Relaxed structures: InAl5N6

One point defect at a time was put into InAl5N6: N vacancy (site 3 of 6); Al vacancy (site 1 of 5). The perfect cell has 36 atoms. Its lattice was held, and the atoms relaxed.

A neutral N vacancy (site 3 of 6) in InAl5N6 (Cm), 36-atom cell, spin-polarized, relaxed in r2SCAN (VASP):
35
Lattice="-5.8144 4.7494 -0.018 5.8144 4.7494 0.018 1.9455 0 -7.2771" pbc="T T T"
N 4.424 3.183 -6.31
N -1.315 4.749 -6.293
N 4.424 6.316 -6.31
N 1.778 1.593 -6.18
N 1.778 7.906 -6.18
Al 2.705 3.193 -5.573
Al -3.07 4.749 -5.599
Al 2.705 6.306 -5.573
Al 0.09 1.564 -5.211
Al 0.09 7.935 -5.211
Al 0.134 4.749 -5.106
N -0.015 3.124 -4.157
N -0.015 6.375 -4.157
N 5.818 4.749 -4.139
N 3.116 3.149 -3.703
N -2.716 4.749 -3.722
N 3.116 6.35 -3.703
Al -1.715 3.161 -3.276
Al -1.715 6.338 -3.276
Al 4.1 4.749 -3.243
Al 1.388 3.139 -2.903
Al -4.446 4.749 -2.873
Al 1.388 6.36 -2.903
N 1.231 4.749 -1.996
N 1.206 1.581 -1.845
N 1.206 7.918 -1.845
N -1.256 3.164 -1.432
N 4.547 4.749 -1.386
N -1.256 6.335 -1.432
Al -0.328 4.749 -0.97
Al -0.389 1.588 -0.844
Al -0.389 7.911 -0.844
In -3.1 3.169 -0.381
In 2.633 4.749 -0.414
In -3.1 6.33 -0.381

A neutral N vacancy (site 3 of 6) in InAl5N6 (Cm), 36-atom cell, spin-polarized, relaxed in PBEsol (VASP):
35
Lattice="-5.8206 4.7586 -0.0186 5.8206 4.7586 0.0186 1.9468 0 -7.2827" pbc="T T T"
N 4.423 3.189 -6.322
N -1.328 4.759 -6.31
N 4.423 6.328 -6.322
N 1.777 1.59 -6.187
N 1.777 7.927 -6.187
Al 2.707 3.181 -5.573
Al -3.081 4.759 -5.607
Al 2.707 6.336 -5.573
Al 0.09 1.569 -5.219
Al 0.09 7.948 -5.219
Al 0.133 4.759 -5.139
N -0.007 3.139 -4.167
N -0.007 6.378 -4.167
N 5.826 4.759 -4.146
N 3.116 3.16 -3.703
N -2.717 4.759 -3.728
N 3.116 6.357 -3.703
Al -1.716 3.17 -3.283
Al 4.108 4.759 -3.252
Al -1.716 6.347 -3.283
Al 1.385 3.154 -2.89
Al -4.448 4.759 -2.874
Al 1.385 6.364 -2.89
N 1.22 4.759 -1.946
N 1.211 1.585 -1.846
N 1.211 7.932 -1.846
N -1.255 3.165 -1.435
N 4.561 4.759 -1.393
N -1.255 6.353 -1.435
Al -0.364 4.759 -0.946
Al -0.386 1.589 -0.843
Al -0.386 7.928 -0.843
In -3.102 3.175 -0.387
In 2.669 4.759 -0.41
In -3.102 6.343 -0.387

A neutral Al vacancy (site 1 of 5) in InAl5N6 (Cm), 36-atom cell, spin-polarized, relaxed in r2SCAN (VASP):
35
Lattice="-5.8144 4.7494 -0.018 5.8144 4.7494 0.018 1.9455 0 -7.2771" pbc="T T T"
N 4.451 3.188 -6.323
N -1.388 4.749 -6.32
N 4.451 6.31 -6.323
N 1.795 1.608 -6.197
N 1.774 4.749 -6.189
N 1.795 7.891 -6.197
Al 2.734 3.181 -5.624
Al -3.122 4.749 -5.587
Al 2.734 6.318 -5.624
Al 0.111 1.603 -5.229
Al 0.092 4.749 -5.209
Al 0.111 7.896 -5.229
N 6.104 4.749 -4.284
N -0.016 3.168 -4.174
N -0.016 6.331 -4.174
N 2.95 2.935 -3.776
N 2.95 6.564 -3.776
N -2.696 4.749 -3.703
Al -1.688 3.184 -3.264
Al -1.688 6.315 -3.264
Al 1.323 3.156 -2.859
Al 1.323 6.343 -2.859
Al -4.418 4.749 -2.844
N 1.187 4.749 -1.875
N 1.195 1.586 -1.84
N 1.195 7.912 -1.84
N -1.251 3.175 -1.416
N -1.251 6.324 -1.416
N 4.641 4.749 -1.169
Al -0.368 1.619 -0.833
Al -0.394 4.749 -0.84
Al -0.368 7.88 -0.833
In -3.113 3.166 -0.387
In 2.706 4.749 -0.435
In -3.113 6.333 -0.387

A neutral Al vacancy (site 1 of 5) in InAl5N6 (Cm), 36-atom cell, spin-polarized, relaxed in PBEsol (VASP):
35
Lattice="-5.8206 4.7586 -0.0186 5.8206 4.7586 0.0186 1.9468 0 -7.2827" pbc="T T T"
N 4.454 3.197 -6.337
N -1.398 4.759 -6.329
N 4.454 6.32 -6.337
N 1.797 1.614 -6.202
N 1.771 4.759 -6.192
N 1.797 7.903 -6.202
Al 2.735 3.191 -5.619
Al -3.14 4.759 -5.588
Al 2.735 6.326 -5.619
Al 0.112 1.61 -5.236
Al 0.089 4.759 -5.214
Al 0.112 7.907 -5.236
N 6.14 4.759 -4.306
N -0.019 3.175 -4.177
N -0.019 6.342 -4.177
N 2.956 2.943 -3.779
N 2.956 6.574 -3.779
N -2.697 4.759 -3.705
Al -1.695 3.182 -3.267
Al -1.695 6.335 -3.267
Al 1.335 3.162 -2.865
Al 1.335 6.355 -2.865
Al -4.42 4.759 -2.844
N 1.188 4.759 -1.872
N 1.196 1.59 -1.839
N 1.196 7.928 -1.839
N -1.258 3.182 -1.414
N -1.258 6.335 -1.414
N 4.649 4.759 -1.157
Al -0.373 1.625 -0.83
Al -0.397 4.759 -0.835
Al -0.373 7.892 -0.83
In -3.119 3.173 -0.387
In 2.713 4.759 -0.442
In -3.119 6.344 -0.387
